Relaxed structures: C12H8Br2CuN4

In C12H8Br2CuN4, every Cu atom was replaced by Ag or Au. Each began in the structure of C12H8Br2CuN4, and the atoms and the lattice relaxed within its symmetry.

C12H8Br2CuN4 (P-1), spin-polarized, relaxed in r2SCAN+D3(BJ) (our DFT code):
{"group": "P-1", "cell": {"a": 7.018, "b": 7.076, "c": 7.931, "alpha": 107.69, "beta": 115.74, "gamma": 99.58}, "sites": [["Br", "2i", 0.2757, 0.8372, 0.1419], ["C", "2i", 0.0737, 0.3502, 0.6554], ["C", "2i", 0.1307, 0.7938, 0.5146], ["C", "2i", 0.1465, 0.8917, 0.7026], ["C", "2i", 0.2336, 0.2734, 0.4384], ["C", "2i", 0.2593, 0.3862, 0.6296], ["C", "2i", 0.473, 0.5419, 0.7886], ["Cu", "1a", 0, 0, 0], ["H", "2i", 0.0907, 0.4334, 0.8033], ["H", "2i", 0.2789, 0.8318, 0.5028], ["H", "2i", 0.3058, 0.9995, 0.8391], ["H", "2i", 0.3754, 0.2903, 0.4156], ["N", "2i", 0.0337, 0.1404, 0.2753], ["N", "2i", 0.3529, 0.3266, 0.0925]]}

C12H8Br2CuN4 (P-1), spin-polarized, relaxed in rVV10 (our DFT code):
{"group": "P-1", "cell": {"a": 7.018, "b": 7.145, "c": 7.969, "alpha": 107.95, "beta": 115.89, "gamma": 98.98}, "sites": [["Br", "2i", 0.2811, 0.8332, 0.1438], ["C", "2i", 0.0746, 0.3523, 0.6577], ["C", "2i", 0.1301, 0.7925, 0.5118], ["C", "2i", 0.1464, 0.8916, 0.7004], ["C", "2i", 0.2345, 0.2757, 0.4393], ["C", "2i", 0.2603, 0.3889, 0.6312], ["C", "2i", 0.4738, 0.5443, 0.7902], ["Cu", "1a", 0, 0, 0], ["H", "2i", 0.0916, 0.4358, 0.8061], ["H", "2i", 0.2779, 0.8309, 0.4987], ["H", "2i", 0.3059, 0.0009, 0.8363], ["H", "2i", 0.3764, 0.2932, 0.4158], ["N", "2i", 0.0341, 0.1412, 0.2763], ["N", "2i", 0.352, 0.3241, 0.09]]}

C12H8Br2CuN4 (P-1), spin-polarized, relaxed in LDA (SIESTA) (doubtful):
{"group": "P-1", "cell": {"a": 6.683, "b": 6.815, "c": 7.707, "alpha": 63.8, "beta": 64.79, "gamma": 79.63}, "sites": [["Br", "2i", 0.1762, 0.1404, 0.1456], ["C", "2i", 0.1057, 0.4455, 0.7024], ["C", "2i", 0.2068, 0.6226, 0.5103], ["C", "2i", 0.276, 0.1941, 0.5564], ["C", "2i", 0.3581, 0.5842, 0.3354], ["C", "2i", 0.3944, 0.3636, 0.3613], ["C", "2i", 0.4422, 0.6951, 0.8021], ["Cu", "1a", 0, 0, 0], ["H", "2i", 0.0106, 0.527, 0.1544], ["H", "2i", 0.1625, 0.7935, 0.4981], ["H", "2i", 0.2905, 0.0191, 0.5788], ["H", "2i", 0.449, 0.7214, 0.1811], ["N", "2i", 0.1398, 0.2354, 0.7241], ["N", "2i", 0.2967, 0.7518, 0.9263]]}

C12H8Br2AgN4 (P-1), relaxed in rVV10 (our DFT code):
{"group": "P-1", "cell": {"a": 7.14, "b": 7.196, "c": 8.07, "alpha": 63.9, "beta": 64.42, "gamma": 79.88}, "sites": [["Ag", "1a", 0, 0, 0], ["Br", "2i", 0.1741, 0.1404, 0.1543], ["C", "2i", 0.1155, 0.4564, 0.6842], ["C", "2i", 0.213, 0.6237, 0.5023], ["C", "2i", 0.2874, 0.2205, 0.5449], ["C", "2i", 0.3581, 0.588, 0.3366], ["C", "2i", 0.3978, 0.3814, 0.3595], ["C", "2i", 0.4473, 0.6715, 0.7975], ["H", "2i", 0.0048, 0.4795, 0.8176], ["H", "2i", 0.1732, 0.7808, 0.4912], ["H", "2i", 0.308, 0.0592, 0.5661], ["H", "2i", 0.4393, 0.7152, 0.1931], ["N", "2i", 0.1519, 0.259, 0.7031], ["N", "2i", 0.3163, 0.7206, 0.9189]]}

C12H8Br2AgN4 (P-1), relaxed in LDA (SIESTA):
{"group": "P-1", "cell": {"a": 6.68, "b": 7.035, "c": 7.787, "alpha": 63.22, "beta": 66.3, "gamma": 79.51}, "sites": [["Ag", "1a", 0, 0, 0], ["Br", "2i", 0.1787, 0.1457, 0.1576], ["C", "2i", 0.1131, 0.456, 0.6868], ["C", "2i", 0.213, 0.6297, 0.4997], ["C", "2i", 0.2855, 0.2132, 0.5444], ["C", "2i", 0.3625, 0.5935, 0.3295], ["C", "2i", 0.4006, 0.3796, 0.3544], ["C", "2i", 0.4389, 0.674, 0.8062], ["H", "2i", 0.0035, 0.5204, 0.1728], ["H", "2i", 0.1696, 0.7961, 0.487], ["H", "2i", 0.3024, 0.0429, 0.5669], ["H", "2i", 0.4508, 0.7277, 0.1787], ["N", "2i", 0.1493, 0.2533, 0.7061], ["N", "2i", 0.2962, 0.721, 0.9321]]}

C12H8Br2AuN4 (P-1), relaxed in rVV10 (our DFT code):
{"group": "P-1", "cell": {"a": 7.229, "b": 7.302, "c": 7.958, "alpha": 62.91, "beta": 65.7, "gamma": 81.38}, "sites": [["Au", "1a", 0, 0, 0], ["Br", "2i", 0.1723, 0.1414, 0.1656], ["C", "2i", 0.1089, 0.4499, 0.6934], ["C", "2i", 0.2082, 0.6191, 0.5093], ["C", "2i", 0.2785, 0.2215, 0.5545], ["C", "2i", 0.3522, 0.5889, 0.3432], ["C", "2i", 0.3896, 0.3853, 0.368], ["C", "2i", 0.4572, 0.6608, 0.7894], ["H", "2i", 0.0017, 0.5322, 0.1728], ["H", "2i", 0.1704, 0.7738, 0.4967], ["H", "2i", 0.2974, 0.0622, 0.5775], ["H", "2i", 0.4344, 0.7181, 0.198], ["N", "2i", 0.1436, 0.2549, 0.7135], ["N", "2i", 0.3271, 0.701, 0.9128]]}

C12H8Br2AuN4 (P-1), relaxed in LDA (SIESTA):
{"group": "P-1", "cell": {"a": 6.692, "b": 7.169, "c": 7.681, "alpha": 117.56, "beta": 104.23, "gamma": 97.98}, "sites": [["Au", "1a", 0, 0, 0], ["Br", "2i", 0.1675, 0.6755, 0.8276], ["C", "2i", 0.1111, 0.8582, 0.3101], ["C", "2i", 0.2126, 0.8752, 0.502], ["C", "2i", 0.2807, 0.2304, 0.4461], ["C", "2i", 0.3591, 0.0755, 0.6713], ["C", "2i", 0.3947, 0.2555, 0.6404], ["C", "2i", 0.4468, 0.5382, 0.2011], ["H", "2i", 0.0055, 0.2995, 0.8298], ["H", "2i", 0.1724, 0.7291, 0.5199], ["H", "2i", 0.2967, 0.3701, 0.4169], ["H", "2i", 0.4471, 0.0951, 0.8264], ["N", "2i", 0.1456, 0.0341, 0.2856], ["N", "2i", 0.3039, 0.3745, 0.0767]]}

C12H8Br2AgN4 (P-1), held on the lattice of C12H8Br2CuN4, relaxed in r2SCAN+D3(BJ) (our DFT code):
{"group": "P-1", "cell": {"a": 7.009, "b": 7.089, "c": 7.931, "alpha": 116.09, "beta": 107.15, "gamma": 99.84}, "sites": [["Ag", "1a", 0, 0, 0], ["Br", "2i", 0.1448, 0.6809, 0.8455], ["C", "2i", 0.222, 0.1728, 0.4606], ["C", "2i", 0.3313, 0.251, 0.809], ["C", "2i", 0.3665, 0.7189, 0.4962], ["C", "2i", 0.3873, 0.247, 0.6501], ["C", "2i", 0.4018, 0.6949, 0.3265], ["C", "2i", 0.4615, 0.1969, 0.3179], ["H", "2i", 0.0573, 0.1348, 0.4389], ["H", "2i", 0.2065, 0.6714, 0.4856], ["H", "2i", 0.2715, 0.6343, 0.1799], ["H", "2i", 0.4837, 0.1703, 0.181], ["N", "2i", 0.2608, 0.1462, 0.2992], ["N", "2i", 0.274, 0.2418, 0.9285]]}

C12H8Br2AgN4 (P-1), held on the lattice of C12H8Br2CuN4, relaxed in rVV10 (our DFT code):
{"group": "P-1", "cell": {"a": 7.019, "b": 7.144, "c": 7.969, "alpha": 107.87, "beta": 115.93, "gamma": 99.02}, "sites": [["Ag", "1a", 0, 0, 0], ["Br", "2i", 0.3083, 0.8348, 0.1584], ["C", "2i", 0.0793, 0.3734, 0.6789], ["C", "2i", 0.1252, 0.773, 0.4893], ["C", "2i", 0.1402, 0.8763, 0.6762], ["C", "2i", 0.2407, 0.2918, 0.4628], ["C", "2i", 0.2656, 0.408, 0.6531], ["C", "2i", 0.4796, 0.5623, 0.8108], ["H", "2i", 0.0961, 0.4603, 0.8262], ["H", "2i", 0.2731, 0.8097, 0.476], ["H", "2i", 0.2991, 0.9879, 0.8117], ["H", "2i", 0.3829, 0.3081, 0.4391], ["N", "2i", 0.0408, 0.1559, 0.3024], ["N", "2i", 0.3442, 0.309, 0.07]]}

C12H8Br2AgN4 (P-1), held on the lattice of C12H8Br2CuN4, relaxed in LDA (SIESTA):
{"group": "P-1", "cell": {"a": 6.674, "b": 6.819, "c": 7.713, "alpha": 116.16, "beta": 105.44, "gamma": 100.49}, "sites": [["Ag", "1a", 0, 0, 0], ["Br", "2i", 0.1779, 0.6925, 0.8422], ["C", "2i", 0.1186, 0.851, 0.3141], ["C", "2i", 0.2215, 0.8622, 0.5037], ["C", "2i", 0.2904, 0.2495, 0.4632], ["C", "2i", 0.3726, 0.0746, 0.6791], ["C", "2i", 0.4085, 0.271, 0.6559], ["C", "2i", 0.4308, 0.5077, 0.1788], ["H", "2i", 0.0006, 0.682, 0.1699], ["H", "2i", 0.1778, 0.7023, 0.5141], ["H", "2i", 0.306, 0.4033, 0.4422], ["H", "2i", 0.4653, 0.0909, 0.8324], ["N", "2i", 0.1531, 0.0417, 0.2972], ["N", "2i", 0.2894, 0.3258, 0.05]]}
